Relaxed structures: IrPtNi2Si4

The amount of Ge in IrPtNi2Si4 was varied, by putting it in place of one Si atom (next to 2 Ir, 3 Ni and 1 Pt) in cells of 32, 16 and 8 atoms. In each cell the atoms and the lattice relaxed.

IrPtNi2Si4 (Pm), relaxed in PBEsol (VASP):
{"group": "Pm", "cell": {"a": 5.237, "b": 3.449, "c": 5.881, "beta": 90.18}, "sites": [["Ir", "1b", 0.9961, 0.5, 0.8032], ["Ni", "1a", 0.5053, 0, 0.3071], ["Ni", "1b", 0.4914, 0.5, 0.693], ["Pt", "1a", 0.0028, 0, 0.1981], ["Si", "1a", 0.1915, 0, 0.5819], ["Si", "1a", 0.672, 0, 0.9106], ["Si", "1b", 0.3352, 0.5, 0.0801], ["Si", "1b", 0.8056, 0.5, 0.4261]]}

Ge substituting for Si (next to 2 Ir, 3 Ni and 1 Pt) in IrPtNi2Si4 (Pm), 6.25% Ge, relaxed in PBEsol (VASP):
32
Lattice="-5.2542 0 5.9013 5.2702 0 5.9163 -5.2622 6.8767 -0.0075" pbc="T T T"
Ni -2.677 1.705 1.817
Ni -2.656 5.11 1.791
Ge 1.053 0 2.451
Si -4.238 3.436 2.491
Si -1.026 1.717 3.38
Si -6.288 5.16 3.372
Si -1.017 5.151 3.389
Ni -2.613 0 4.082
Ni -2.596 3.445 4.095
Ni 2.686 0 4.156
Pt 0.022 3.421 4.729
Pt -5.24 3.455 4.722
Pt -0.006 0 4.764
Si -3.501 1.722 5.427
Si -8.763 5.155 5.42
Si -3.502 5.168 5.447
Si 1.76 1.708 5.454
Si -6.995 3.425 6.394
Si -1.733 3.451 6.401
Si -1.703 0 6.453
Si 3.585 0 6.461
Ir -5.288 1.785 7.038
Ir -0.026 5.092 7.046
Ir -0.011 1.753 7.081
Ir -5.273 5.124 7.074
Ni -2.648 1.767 7.7
Ni -2.669 5.172 7.725
Si 0.998 0 8.368
Si -4.23 3.44 8.4
Si -1.009 1.726 9.298
Ni -2.588 3.432 10.004
Pt 0.03 0 10.646

Ge substituting for Si (next to 2 Ir, 3 Ni and 1 Pt) in IrPtNi2Si4 (Pm), 12.5% Ge, relaxed in PBEsol (VASP):
16
Lattice="-5.2578 3.4576 -0.0063 5.2578 3.4576 0.0063 -0.0066 -3.4576 -5.9138" pbc="T T T"
Si -1.763 0 -5.407
Si 3.576 0 -5.374
Ir -0.043 -1.655 -4.766
Ir -0.043 1.655 -4.766
Ni 2.592 1.679 -4.11
Ni -2.666 1.779 -4.116
Ge 1.034 3.458 -3.473
Si 1.016 0 -3.41
Si -1.031 1.719 -2.522
Si 4.227 1.738 -2.516
Ni -2.609 3.458 -1.805
Ni 2.674 3.458 -1.766
Pt 0.021 0 -1.161
Pt -0.015 3.458 -1.174
Si 1.746 1.747 -0.467
Si 1.746 5.169 -0.467

Ge substituting for Si (next to 2 Ir, 3 Ni and 1 Pt) in IrPtNi2Si4 (Pm), 25% Ge, relaxed in PBEsol (VASP):
8
Lattice="0 -3.4815 0 -5.2613 0 -0.0052 -0.0054 0 -5.9405" pbc="T T T"
Si -1.718 0 -5.418
Ir -0.06 -1.741 -4.805
Ni -2.657 -1.741 -4.158
Ge -4.212 0 -3.466
Si -1.039 -1.741 -2.529
Ni -2.59 0 -1.761
Pt -0.004 0 -1.165
Si -3.526 -1.741 -0.475
